Crystal record: Sc2Ni4BCSi2 (Amm2)

Sc2Ni4BCSi2 was modelled from ScCo2BSi (I4mm) by replacing 50% of the B by C in an ordered pattern, then replacing Co by Ni.

The geometry is from r2SCAN (500 eV cutoff) under symmetry constraints. Values from the hybrid HSE06, PBEsol and the machine-learned potential PET-OMat-S follow a separate relaxation.

Computing times, on virtual CPUs of a shared AMD EPYC server
Method | k-points | One run
r2SCAN | 7×7×7 | 96 s on 1 CPU
PBEsol | 7×7×7 | 64 s on 1 CPU
r2SCAN (second run) | 7×7×7 | 78 s on 1 CPU
HSE06 | 7×7×7 | 88 s on 6 CPUs
PET-OMat-S | n/a | under 1 s on 1 CPU
One run is the wall time to compute the 10-atom cell from scratch, at fixed geometry with those k-points, plus any analysis of its bands, orbitals and charges, which differs between methods.

The properties listed below are for a state with no moment on Ni. The formation energy's elemental references include diamond-cubic C. HSE06 tends to make a metal's bands too wide and its moments too large, so a GGA is often nearer to measurement. The density of states is a broadened average over interpolated bands, and can be 20% or more from the value at the Fermi level itself.

Property | r2SCAN | HSE06 | PBEsol | PET-OMat-S
Formation energy (eV/atom) | −0.561 | −0.519 | −0.597 | −0.532
Volume per atom (Å³) | 11.55 | 11.49 | 11.39 | 11.74
Bulk modulus (GPa) | n/a | n/a | 193 | 177
Density of states at E_F (states/eV per atom) | 0.64 | 0.41 | 0.68 | n/a
Shear modulus (GPa) | n/a | n/a | 89 | 83
Debye temperature from elasticity (K) | n/a | n/a | 574 | 557
Highest phonon at Γ (cm⁻¹) | 608 | 670 | 600 | 599

It has no band gap in r2SCAN. It has none in HSE06 either.

At 0 K, r2SCAN finds no imaginary vibration at the zone centre.

The crystal is orthorhombic (Amm2). Its primitive cell in extended XYZ format, in Å:
10
Lattice="-3.5926 3.5926 0 -3.5904 -3.5904 0 1.7952 1.7952 4.4775" pbc="T T T"
C -1.796 1.796 0.88
B -1.795 -1.795 1.02
Si 0 0 3.454
Si -3.591 0.001 3.459
Sc -1.795 -1.795 4.477
Sc -3.591 0.001 0.043
Ni -3.567 1.794 2.086
Ni -3.616 -1.792 2.086
Ni -5.385 -0.024 2.086
Ni -1.798 0.026 2.086